Relaxed structures: PtAl

The crystal structure of PtAl was changed from P213 to CsCl type or CuPt type. The composition was held, and the atoms and the lattice relaxed within each structure's symmetry.

PtAl (P213), relaxed in TPSS (VASP):
{"group": "P2_13", "cell": {"a": 4.894}, "sites": [["Al", "4a", 0.0943, 0.4057, 0.5943], ["Pt", "4a", 0.0958, 0.9042, 0.4042]]}

PtAl (Pm-3m), relaxed in TPSS (VASP):
{"group": "Pm-3m", "cell": {"a": 3.077}, "sites": [["Al", "1a", 0, 0, 0], ["Pt", "1b", 0.5, 0.5, 0.5]]}

PtAl (R-3m), relaxed in TPSS (VASP):
{"group": "R-3m", "cell": {"a": 2.909, "c": 12.199}, "sites": [["Al", "3a", 0, 0, 0], ["Pt", "3b", 0, 0, 0.5]]}
